Relaxed structures: BeZn3Se2Te2

In BeZn3Se2Te2, every Zn atom was replaced by Mg or Cd. Each began in the structure of BeZn3Se2Te2, and the atoms and the lattice relaxed within its symmetry.

BeZn3Se2Te2 (Pmm2), relaxed in PBEsol (VASP):
{"group": "Pmm2", "cell": {"a": 4.05, "b": 4.064, "c": 11.486}, "sites": [["Be", "1a", 0, 0, 0.481], ["Se", "1b", 0, 0.5, 0.1397], ["Se", "1c", 0.5, 0, 0.3816], ["Te", "1b", 0, 0.5, 0.5991], ["Te", "1c", 0.5, 0, 0.879], ["Zn", "1a", 0, 0, 0.0194], ["Zn", "1d", 0.5, 0.5, 0.2605], ["Zn", "1d", 0.5, 0.5, 0.7399]]}

BeCd3Se2Te2 (Pmm2), relaxed in PBEsol (VASP):
{"group": "Pmm2", "cell": {"a": 4.226, "b": 4.27, "c": 12.369}, "sites": [["Be", "1a", 0, 0, 0.4828], ["Cd", "1a", 0, 0, 0.0183], ["Cd", "1d", 0.5, 0.5, 0.2701], ["Cd", "1d", 0.5, 0.5, 0.731], ["Se", "1b", 0, 0.5, 0.1431], ["Se", "1c", 0.5, 0, 0.3962], ["Te", "1b", 0, 0.5, 0.5852], ["Te", "1c", 0.5, 0, 0.8733]]}

BeCd3Se2Te2 (Pmm2), held on the lattice of BeZn3Se2Te2, relaxed in PBEsol (VASP):
{"group": "Pmm2", "cell": {"a": 4.05, "b": 4.064, "c": 11.486}, "sites": [["Be", "1a", 0, 0, 0.4799], ["Cd", "1a", 0, 0, 0.0194], ["Cd", "1d", 0.5, 0.5, 0.2729], ["Cd", "1d", 0.5, 0.5, 0.7279], ["Se", "1b", 0, 0.5, 0.1455], ["Se", "1c", 0.5, 0, 0.4009], ["Te", "1b", 0, 0.5, 0.5807], ["Te", "1c", 0.5, 0, 0.8729]]}

BeCd3Se2Te2 (Pmm2), held on the lattice of BeZn3Se2Te2, relaxed in r2SCAN (VASP):
{"group": "Pmm2", "cell": {"a": 4.076, "b": 4.089, "c": 11.56}, "sites": [["Be", "1a", 0, 0, 0.4801], ["Cd", "1a", 0, 0, 0.0195], ["Cd", "1d", 0.5, 0.5, 0.2722], ["Cd", "1d", 0.5, 0.5, 0.7283], ["Se", "1b", 0, 0.5, 0.1454], ["Se", "1c", 0.5, 0, 0.3998], ["Te", "1b", 0, 0.5, 0.5814], ["Te", "1c", 0.5, 0, 0.8733]]}
